Relaxed structures from a DFT study of interstitial F in ZnInGaO4 (R3m)

They can include metastable forms and reference structures, such as a clean host or a free molecule. Learned potentials proposed many of the starting structures, and made any amorphous part.

A periodic cell (FGa9In9O36Zn9, charge -1), relaxed in r2SCAN:
64
Lattice="-4.966 -8.6013 0 4.966 -8.6013 0 -1.6553 -4.7785 8.5883" pbc="T T T"
Zn -0.024 -11.451 0.015
Zn 3.282 -11.445 0.006
Zn -0.036 -17.167 0.056
Zn -1.666 -8.53 0.097
Zn 1.617 -2.86 0.059
O -1.67 -12.455 0.545
O -3.372 -9.522 0.547
O 0.041 -9.53 0.538
O -1.669 -6.575 0.528
O -0.056 -3.828 0.538
O -0.024 -15.248 0.574
O 1.638 -12.401 0.555
O 3.276 -9.534 0.579
O 1.623 -6.664 0.578
F -1.665 -10.504 2.037
O -0.021 -17.176 2.532
O -1.681 -14.32 2.529
O 1.633 -14.319 2.529
Ga -1.679 -12.372 2.527
O 3.298 -11.441 2.516
Ga -3.29 -9.558 2.519
Ga -0.05 -9.551 2.516
O 1.638 -8.574 2.541
O -1.665 -8.364 2.487
O -0.006 -5.714 2.549
Ga -0.027 -15.262 2.552
Ga 1.706 -12.441 2.553
O -3.506 -11.549 2.597
Ga 3.285 -9.531 2.551
Ga 1.635 -6.668 2.559
Ga -1.665 -6.576 2.559
Ga -0.085 -3.847 2.561
O 0.155 -11.55 2.678
O -1.677 -18.144 4.501
O -3.332 -15.262 4.524
O -0.02 -15.259 4.505
O 1.732 -12.453 4.541
O -1.696 -12.421 4.475
O -3.305 -9.524 4.464
O -0.035 -9.503 4.464
O -1.663 -6.624 4.549
O -5.041 -12.445 4.559
In -0.002 -11.457 5.434
In -0.014 -17.178 5.533
In -3.339 -11.457 5.516
In -1.68 -14.304 5.59
In 1.645 -14.314 5.604
In 3.295 -11.454 5.616
In -1.67 -8.567 5.553
In 1.628 -8.579 5.56
In -0.018 -5.71 5.646
O -1.673 -16.231 6.624
O -0.019 -13.331 6.607
O -4.974 -10.471 6.607
O -1.656 -10.503 6.56
O 1.609 -10.494 6.605
O -3.341 -7.633 6.623
O -3.317 -13.34 6.677
O -0.017 -7.641 6.656
O -1.685 -4.757 6.697
Zn -1.661 -10.49 8.523
Zn -0.025 -19.075 8.577
Zn -0.007 -13.336 8.576
Zn 1.615 -10.511 8.579

A periodic cell (FGa9In9O36Zn9, net moment 1 μB), relaxed in HSE06:
64
Lattice="-4.966 -8.6013 0 4.966 -8.6013 0 -1.6553 -4.7785 8.5883" pbc="T T T"
Zn 0.045 -11.465 0.191
O -3.309 -9.562 0.525
O 3.319 -9.571 0.547
O -1.629 -6.713 0.531
O 0.009 -3.828 0.548
O 0.02 -15.32 0.55
O 1.706 -12.42 0.552
O 0.052 -9.499 0.607
O 1.653 -6.734 0.558
O -1.743 -12.624 0.663
O 1.671 -14.32 2.442
O 0.004 -11.481 2.435
O 0.012 -17.226 2.534
Ga 0.028 -15.298 2.496
Ga 1.688 -12.421 2.526
O -3.309 -11.475 2.506
Ga -3.294 -9.583 2.455
Ga 0.021 -9.544 2.535
Ga 3.318 -9.547 2.533
O -1.652 -8.612 2.517
Ga -1.639 -6.689 2.481
Ga 1.674 -6.72 2.527
O 0.052 -5.748 2.529
Ga 0.021 -3.824 2.506
O -1.655 -14.385 2.591
Ga -1.674 -12.453 2.55
O 3.336 -11.44 2.553
O 1.688 -8.603 2.56
O 0.052 -15.278 4.418
O -3.28 -9.628 4.415
O -1.675 -6.648 4.398
O -4.957 -12.428 4.473
O -1.636 -12.387 4.455
O 1.663 -12.406 4.459
O 0.018 -9.588 4.462
O -1.679 -18.066 4.57
O -3.256 -15.343 4.571
In 0.104 -17.238 5.392
In -1.61 -14.279 5.436
In -1.699 -8.626 5.423
In 1.675 -14.333 5.525
In 0.013 -11.46 5.545
In 3.32 -11.444 5.524
In -0.016 -5.739 5.524
In -3.312 -11.49 5.56
In 1.557 -8.595 5.658
O -3.279 -7.662 6.526
O -0.274 -7.629 6.496
O -3.277 -13.387 6.559
O 0.017 -13.351 6.557
O -4.954 -10.487 6.581
O -1.658 -10.526 6.575
O 1.656 -10.53 6.605
O -1.659 -4.748 6.577
F -0.938 -15.935 6.662
O -3.057 -16.11 7.523
Zn -3.275 -13.441 8.528
Zn 0.023 -13.398 8.529
Zn -1.634 -10.516 8.548
Zn 0.027 -7.653 8.473
Zn -3.279 -7.649 8.496
Zn -1.653 -4.801 8.545
Zn 1.654 -10.611 8.564
Zn -4.939 -10.514 8.563

A periodic cell (FGa9In9O36Zn9, charge -1), relaxed in HSE06:
64
Lattice="-4.966 -8.6013 0 4.966 -8.6013 0 -1.6553 -4.7785 8.5883" pbc="T T T"
Zn -1.659 -14.299 0.044
Zn 1.643 -14.337 0.029
Zn 3.304 -11.46 0.029
Zn 1.621 -8.619 0.044
Zn 0.006 -5.739 0.037
Zn -4.935 -8.621 0.071
O -1.649 -12.359 0.496
O -3.249 -9.594 0.496
O -0.055 -9.598 0.496
O -0.017 -15.298 0.586
O 1.637 -12.415 0.558
O 3.306 -9.541 0.586
O -1.659 -6.702 0.57
O 1.668 -6.699 0.591
O 0.007 -3.816 0.57
O 0.164 -17.298 2.415
O -1.652 -14.152 2.432
O 1.496 -8.697 2.432
O 1.657 -14.33 2.49
Ga -1.65 -12.354 2.508
Ga 1.657 -12.426 2.547
O -3.307 -11.471 2.527
O 0.004 -11.472 2.524
O 3.305 -11.473 2.49
Ga -3.246 -9.595 2.505
Ga -0.059 -9.599 2.508
O -1.652 -8.604 2.527
Ga -1.659 -6.684 2.545
O -0.004 -5.733 2.503
Ga -0.008 -3.824 2.545
Ga -0.04 -15.313 2.553
Ga 3.309 -9.512 2.553
Ga 1.698 -6.716 2.551
F -1.648 -16.253 3.194
O -1.652 -18.261 4.509
O -3.389 -15.247 4.501
O 0.09 -15.245 4.509
O -4.977 -12.416 4.494
O -1.648 -12.389 4.51
O 1.657 -12.426 4.507
O -3.291 -9.57 4.511
O -0.028 -9.583 4.51
O -1.669 -6.687 4.494
In 0.008 -17.208 5.518
In -1.652 -14.323 5.501
In 1.646 -8.612 5.501
In 1.663 -14.325 5.599
In -3.31 -11.461 5.567
In -0.002 -11.468 5.591
In 3.305 -11.482 5.599
In -1.662 -8.607 5.566
In -0.019 -5.724 5.56
O -1.655 -16.248 6.524
O -3.308 -13.369 6.577
O -0.015 -13.379 6.635
O -4.964 -10.506 6.632
O 1.647 -10.5 6.635
O -3.315 -7.651 6.633
O -0.009 -7.654 6.578
O -1.653 -4.78 6.646
O -1.661 -10.51 6.65
Zn -1.652 -16.251 8.506
Zn -3.307 -13.374 8.537
Zn -0.005 -7.655 8.537

A periodic cell (FGa9In9O36Zn9, net moment 1 μB), relaxed in HSE06:
64
Lattice="-4.966 -8.6013 0 4.966 -8.6013 0 -1.6553 -4.7785 8.5883" pbc="T T T"
Zn -1.677 -14.272 0.024
Zn 1.648 -14.317 0.022
Zn 3.29 -11.473 0.023
Zn 1.588 -8.616 0.024
Zn 4.893 -8.561 0.012
Zn 0.01 -5.742 0.05
O -1.672 -12.338 0.511
O -0.085 -9.588 0.511
O -3.328 -9.549 0.527
O -0.028 -15.253 0.574
O 1.618 -12.404 0.553
O 3.262 -9.554 0.575
O -1.663 -6.692 0.577
O 1.675 -6.703 0.584
O -0.003 -3.817 0.577
O -4.683 -8.763 2.197
Ga -0.025 -15.207 2.509
O 1.674 -14.313 2.487
O -1.66 -14.142 2.459
Ga -1.649 -12.351 2.527
Ga 1.648 -12.42 2.541
O -3.303 -11.473 2.527
O -0.002 -11.468 2.536
O 3.3 -11.496 2.488
Ga -0.06 -9.599 2.527
Ga 3.223 -9.578 2.51
O 1.485 -8.694 2.46
O -1.648 -8.606 2.527
Ga -1.649 -6.68 2.549
Ga 1.715 -6.725 2.536
O 0.011 -5.741 2.512
Ga -0.006 -3.834 2.549
Ga -3.172 -9.637 2.663
F -1.517 -16.328 2.962
O -1.62 -18.236 4.463
O -3.327 -15.283 4.475
O 0.085 -15.284 4.462
O -4.963 -12.418 4.491
O -1.661 -12.382 4.523
O 1.65 -12.422 4.499
O -3.306 -9.561 4.55
O -0.04 -9.574 4.523
O -1.66 -6.698 4.491
In -1.644 -14.327 5.499
In 1.653 -8.615 5.499
In -0.006 -5.732 5.531
In -0.003 -17.201 5.569
In 1.659 -14.329 5.572
In -3.312 -11.475 5.608
In -0.004 -11.467 5.593
In 3.307 -11.476 5.572
In -1.651 -8.597 5.608
O -1.659 -16.245 6.538
O -3.324 -13.395 6.603
O -0.017 -13.392 6.62
O -4.973 -10.511 6.633
O 1.657 -10.492 6.619
O -3.316 -7.641 6.634
O 0.006 -7.627 6.603
O -1.657 -4.777 6.624
O -1.662 -10.509 6.666
Zn -1.67 -16.24 8.515
Zn -3.303 -13.337 8.557
Zn -0.035 -7.676 8.557

A periodic cell (FGa9In9O36Zn9, charge +1, net moment 2 μB), relaxed in HSE06:
64
Lattice="-4.966 -8.6013 0 4.966 -8.6013 0 -1.6553 -4.7785 8.5883" pbc="T T T"
Zn 1.595 -2.859 0.026
Zn 0.046 -11.48 0.193
O 3.326 -9.572 0.547
O -3.325 -9.538 0.537
O -1.63 -6.711 0.538
O 0.022 -15.302 0.554
O -1.638 -12.538 0.574
O 1.703 -12.439 0.569
O 0.035 -9.547 0.564
O 1.671 -6.714 0.553
O -0.02 -3.848 0.562
O -3.29 -11.487 2.426
Ga 0.028 -15.29 2.503
O -1.647 -14.341 2.548
O 1.685 -14.341 2.5
Ga 1.698 -12.435 2.539
O 0.014 -11.48 2.455
Ga -3.292 -9.567 2.466
Ga 3.328 -9.553 2.512
Ga 0.015 -9.55 2.516
O -1.639 -8.613 2.498
O 1.678 -8.604 2.545
Ga -1.628 -6.701 2.495
Ga 1.682 -6.706 2.517
O 0.048 -5.755 2.545
Ga 0.013 -3.833 2.521
O 0.014 -17.211 2.556
Ga -1.65 -12.432 2.559
O 3.337 -11.448 2.559
O -3.261 -9.636 4.409
O -1.636 -6.693 4.446
O -1.654 -18.089 4.53
O 0.02 -15.282 4.453
O -4.931 -12.415 4.466
O -1.636 -12.382 4.466
O 1.663 -12.415 4.472
O -0.001 -9.579 4.461
O -3.241 -15.339 4.555
In 0.114 -17.243 5.383
In -1.609 -14.273 5.464
In 1.684 -14.337 5.528
In 3.333 -11.453 5.519
In -1.685 -8.635 5.457
In 1.596 -8.634 5.513
In 0.007 -5.715 5.512
In -3.296 -11.48 5.578
In 0.019 -11.469 5.557
O -3.28 -7.668 6.536
O -3.272 -13.384 6.562
O 0.016 -13.375 6.573
O -4.948 -10.486 6.571
O -1.637 -10.51 6.585
O 1.671 -10.5 6.579
O -0.202 -7.606 6.568
O -1.644 -4.753 6.57
F -1.113 -16.094 6.693
O -3.272 -16.034 7.41
Zn -3.293 -13.418 8.538
Zn 0.021 -13.393 8.548
Zn 1.669 -10.585 8.541
Zn -3.302 -7.654 8.511
Zn -1.659 -4.776 8.537
Zn -4.934 -10.52 8.554
Zn -1.637 -10.531 8.555

A periodic cell (FGa9In9O36Zn9, net moment 1 μB), relaxed in DD-RSH-CAM:
64
Lattice="-4.966 -8.6013 0 4.966 -8.6013 0 -1.6553 -4.7785 8.5883" pbc="T T T"
Zn -0.025 -11.481 0.161
O -3.315 -9.58 0.54
O -0.002 -15.315 0.555
O -1.698 -12.479 0.609
O 1.676 -12.466 0.636
O 3.306 -9.572 0.56
O 0 -9.525 0.587
O -1.671 -6.692 0.559
O 1.647 -6.713 0.554
O -0.026 -3.814 0.559
O 0.009 -17.224 2.531
Ga -0.013 -15.31 2.527
O -1.652 -14.372 2.504
O 1.63 -14.366 2.546
Ga -1.676 -12.459 2.54
O -3.32 -11.485 2.504
O -0.013 -11.483 2.477
Ga -3.299 -9.583 2.48
Ga -0.011 -9.561 2.505
Ga 3.313 -9.556 2.521
O -1.663 -8.607 2.494
Ga -1.663 -6.692 2.509
Ga 1.649 -6.695 2.507
O -0.005 -5.728 2.475
Ga -0.014 -3.817 2.511
Ga 1.658 -12.444 2.554
O 3.305 -11.444 2.57
O 1.661 -8.62 2.555
O -3.324 -15.28 4.436
O -3.255 -9.601 4.429
O -0.026 -9.612 4.436
O -1.643 -6.68 4.437
O -1.635 -18.078 4.537
O -0.055 -15.32 4.503
O -1.659 -12.453 4.47
O -4.98 -12.419 4.466
O 1.648 -12.434 4.481
In 1.569 -8.638 5.424
In 0.134 -17.241 5.45
In 1.653 -14.358 5.531
In -3.31 -11.476 5.524
In -0.012 -11.5 5.547
In 3.312 -11.458 5.535
In -1.624 -8.617 5.496
In -0.012 -5.728 5.521
In -1.693 -14.337 5.571
O -3.156 -7.668 6.532
O -0.014 -13.379 6.571
O -3.348 -13.319 6.573
O -4.959 -10.486 6.57
O -1.651 -10.529 6.577
O 1.645 -10.512 6.562
O -0.056 -7.644 6.552
O -1.671 -4.77 6.57
O -2.6 -15.912 6.883
F -0.548 -16.009 7.011
Zn 1.621 -16.263 8.517
Zn -0.001 -7.678 8.538
Zn -0.008 -19.12 8.569
Zn -3.318 -13.385 8.559
Zn 0 -13.401 8.553
Zn -1.667 -10.511 8.574
Zn 1.648 -10.534 8.569
Zn -1.661 -4.798 8.556

A periodic cell (FGa9In9O36Zn9, charge -1), relaxed in DD-RSH-CAM:
64
Lattice="-4.966 -8.6013 0 4.966 -8.6013 0 -1.6553 -4.7785 8.5883" pbc="T T T"
Zn 1.641 -14.34 0.037
Zn 3.305 -11.456 0.038
Zn -1.656 -14.303 0.051
Zn -4.936 -8.62 0.069
Zn 1.625 -8.62 0.051
Zn 0.007 -5.74 0.051
O -1.651 -12.363 0.502
O -3.255 -9.591 0.503
O -0.053 -9.594 0.502
O -0.02 -15.302 0.601
O 1.639 -12.417 0.567
O 3.308 -9.536 0.602
O -1.66 -6.703 0.58
O 1.672 -6.701 0.606
O 0.007 -3.814 0.58
O 0.175 -17.304 2.431
O -1.651 -14.14 2.442
O 1.486 -8.704 2.443
O 1.656 -14.33 2.497
Ga -1.651 -12.353 2.514
Ga 1.656 -12.426 2.544
O -3.302 -11.468 2.522
O -0.001 -11.469 2.518
O 3.305 -11.473 2.497
Ga -3.245 -9.596 2.511
Ga -0.061 -9.598 2.514
O -1.652 -8.611 2.522
Ga -1.659 -6.686 2.542
O -0.004 -5.733 2.507
Ga -0.006 -3.822 2.542
Ga -0.047 -15.319 2.555
Ga 3.31 -9.504 2.555
Ga 1.706 -6.72 2.554
F -1.649 -16.252 3.098
O -1.652 -18.237 4.503
O -3.371 -15.258 4.494
O 0.069 -15.257 4.503
O -4.971 -12.413 4.487
O -1.649 -12.388 4.519
O 1.652 -12.424 4.499
O -3.289 -9.571 4.522
O -0.03 -9.583 4.519
O -1.668 -6.693 4.487
In 0.009 -17.208 5.529
In -1.651 -14.322 5.511
In 1.645 -8.613 5.511
In -0.017 -5.726 5.541
In 1.661 -14.327 5.578
In -3.31 -11.46 5.573
In -0.001 -11.469 5.593
In 3.305 -11.479 5.578
In -1.663 -8.607 5.573
O -1.655 -16.248 6.525
O -3.314 -13.372 6.568
O -0.009 -13.382 6.624
O -4.972 -10.511 6.624
O -1.658 -10.511 6.65
O 1.652 -10.505 6.623
O -3.316 -7.642 6.624
O -0.009 -7.648 6.568
O -1.654 -4.78 6.619
Zn -1.657 -16.248 8.521
Zn -3.31 -13.381 8.54
Zn 0 -7.648 8.54

A periodic cell (FGa9In9O36Zn9, net moment 1 μB), relaxed in DD-RSH-CAM:
64
Lattice="-4.966 -8.6013 0 4.966 -8.6013 0 -1.6553 -4.7785 8.5883" pbc="T T T"
Zn -1.674 -14.276 0.021
Zn 1.644 -14.324 0.025
Zn 3.294 -11.466 0.025
Zn 1.593 -8.617 0.021
Zn 0.008 -5.74 0.067
O -1.672 -12.349 0.518
O -0.075 -9.583 0.518
O -3.352 -9.534 0.55
O -0.029 -15.265 0.589
O 1.625 -12.408 0.568
O 3.272 -9.546 0.59
O -1.668 -6.695 0.593
O 1.678 -6.705 0.599
O -0.003 -3.811 0.593
O -4.653 -8.781 2.245
Ga -0.041 -15.182 2.512
O 1.664 -14.313 2.499
O -1.666 -14.134 2.485
Ga 1.647 -12.42 2.54
Ga -1.65 -12.35 2.532
O -3.294 -11.48 2.523
O -0.006 -11.466 2.526
O 3.295 -11.488 2.499
Ga -0.063 -9.6 2.532
Ga 3.194 -9.577 2.512
O 1.474 -8.693 2.486
O -1.637 -8.611 2.523
Ga -1.648 -6.682 2.548
Ga 1.721 -6.728 2.54
O 0.012 -5.742 2.513
Ga -0.004 -3.834 2.548
Ga -3.15 -9.65 2.673
F -1.503 -16.336 2.822
O -1.618 -18.21 4.455
O -3.313 -15.291 4.469
O 0.063 -15.299 4.455
O -4.961 -12.416 4.485
O -1.661 -12.376 4.534
O 1.646 -12.42 4.492
O -0.046 -9.578 4.534
O -1.661 -6.7 4.485
O -3.296 -9.567 4.557
In -1.65 -14.324 5.505
In 1.656 -14.333 5.548
In 3.309 -11.471 5.547
In 1.648 -8.612 5.505
In -0.003 -5.733 5.518
In 0.001 -17.203 5.579
In -3.31 -11.475 5.617
In -0.006 -11.466 5.594
In -1.65 -8.599 5.617
O -1.658 -16.246 6.534
O -3.331 -13.396 6.59
O -0.012 -13.397 6.603
O -4.976 -10.513 6.62
O 1.664 -10.494 6.603
O -3.315 -7.637 6.62
O 0.004 -7.62 6.591
O -1.662 -4.775 6.597
O -1.664 -10.508 6.669
Zn -1.672 -16.239 8.526
Zn -3.325 -13.356 8.569
Zn 3.25 -13.346 8.575
Zn -0.029 -7.647 8.57

A periodic cell (FGa9In9O36Zn9, charge +1, net moment 2 μB), relaxed in DD-RSH-CAM:
64
Lattice="-4.966 -8.6013 0 4.966 -8.6013 0 -1.6553 -4.7785 8.5883" pbc="T T T"
Zn 1.611 -2.868 0.071
Zn 0.052 -11.479 0.224
O -3.317 -9.545 0.55
O 0.016 -15.295 0.56
O -1.636 -12.499 0.585
O 1.709 -12.444 0.583
O 3.318 -9.567 0.557
O 0.033 -9.543 0.573
O -1.631 -6.709 0.552
O 1.674 -6.713 0.559
O -0.02 -3.853 0.577
O -3.296 -11.486 2.443
O 0.016 -17.212 2.532
Ga 0.026 -15.295 2.506
O 1.682 -14.344 2.506
Ga -1.649 -12.44 2.535
Ga 1.702 -12.437 2.545
O 0.023 -11.479 2.456
Ga -3.293 -9.568 2.48
Ga 0.009 -9.551 2.509
Ga 3.331 -9.553 2.51
O -1.643 -8.612 2.495
Ga -1.632 -6.701 2.505
Ga 1.681 -6.707 2.512
O 0.045 -5.758 2.548
Ga 0.012 -3.836 2.53
O -1.647 -14.352 2.553
O 3.338 -11.448 2.555
O 1.674 -8.608 2.566
O -1.635 -12.388 4.449
O -3.27 -9.624 4.418
O -0.024 -9.59 4.45
O -1.636 -18.097 4.525
O 0.022 -15.293 4.455
O -4.936 -12.42 4.47
O 1.669 -12.412 4.473
O -1.635 -6.697 4.45
O -3.245 -15.34 4.552
In 0.114 -17.24 5.412
In -1.602 -14.272 5.444
In 1.59 -8.661 5.427
In 1.684 -14.338 5.52
In 0.014 -11.479 5.548
In 3.332 -11.459 5.53
In -1.688 -8.635 5.467
In 0.001 -5.715 5.512
In -3.293 -11.485 5.556
O -3.274 -7.664 6.536
O -3.268 -13.392 6.551
O 0.017 -13.375 6.558
O -4.944 -10.495 6.566
O -1.641 -10.518 6.574
O 1.663 -10.484 6.561
O -0.19 -7.608 6.573
O -1.646 -4.758 6.568
F -1.097 -16.074 6.707
O -3.28 -16.003 7.295
Zn -3.295 -13.409 8.547
Zn 0.021 -13.39 8.542
Zn -3.298 -7.654 8.529
Zn -4.936 -10.523 8.567
Zn -1.641 -10.532 8.56
Zn 1.668 -10.548 8.551
Zn -1.656 -4.776 8.553

A periodic cell (FGa9In9O36Zn9, net moment 1 μB), relaxed in HSE06:
64
Lattice="-4.966 -8.6013 0 4.966 -8.6013 0 -1.6553 -4.7785 8.5883" pbc="T T T"
Zn -0.037 -11.489 0.162
O -0.003 -15.318 0.544
O -3.314 -9.58 0.524
O 3.303 -9.575 0.545
O -1.673 -6.694 0.548
O 1.644 -6.716 0.544
O -0.025 -3.815 0.548
O -1.704 -12.488 0.605
O 1.674 -12.467 0.624
O 0.001 -9.529 0.575
O 0.012 -17.226 2.526
Ga -0.012 -15.313 2.522
O -1.653 -14.374 2.508
O 1.629 -14.367 2.55
Ga -1.68 -12.462 2.541
O -3.322 -11.484 2.508
O -0.016 -11.485 2.48
Ga -3.296 -9.584 2.47
Ga -0.008 -9.562 2.5
Ga 3.314 -9.556 2.512
O -1.66 -8.605 2.494
Ga -1.663 -6.691 2.506
Ga 1.646 -6.695 2.502
O -0.006 -5.728 2.475
Ga -0.015 -3.818 2.508
Ga 1.658 -12.444 2.551
O 3.304 -11.444 2.57
O 1.663 -8.619 2.552
O -3.327 -15.275 4.436
O -3.25 -9.604 4.424
O -0.02 -9.608 4.438
O -1.643 -6.681 4.44
O -1.63 -18.084 4.529
O -0.056 -15.319 4.503
O -4.979 -12.413 4.467
O -1.656 -12.449 4.471
O 1.645 -12.429 4.48
In 0.132 -17.25 5.442
In 1.588 -8.634 5.433
In 1.652 -14.351 5.536
In -3.306 -11.472 5.531
In 3.308 -11.457 5.543
In -1.623 -8.623 5.498
In -0.011 -5.723 5.529
In -1.698 -14.334 5.58
In -0.011 -11.494 5.56
O -3.161 -7.664 6.545
O -0.012 -13.374 6.581
O -3.355 -13.312 6.585
O -4.961 -10.485 6.582
O -1.65 -10.525 6.592
O 1.645 -10.508 6.576
O -0.052 -7.641 6.559
O -1.671 -4.768 6.582
O -2.597 -15.914 6.894
F -0.542 -16.007 7.02
Zn 1.622 -16.266 8.518
Zn -0.002 -13.401 8.55
Zn 0.001 -7.68 8.536
Zn -0.011 -19.122 8.567
Zn -3.316 -13.387 8.554
Zn -1.668 -10.511 8.573
Zn 1.646 -10.54 8.563
Zn -1.663 -4.8 8.551
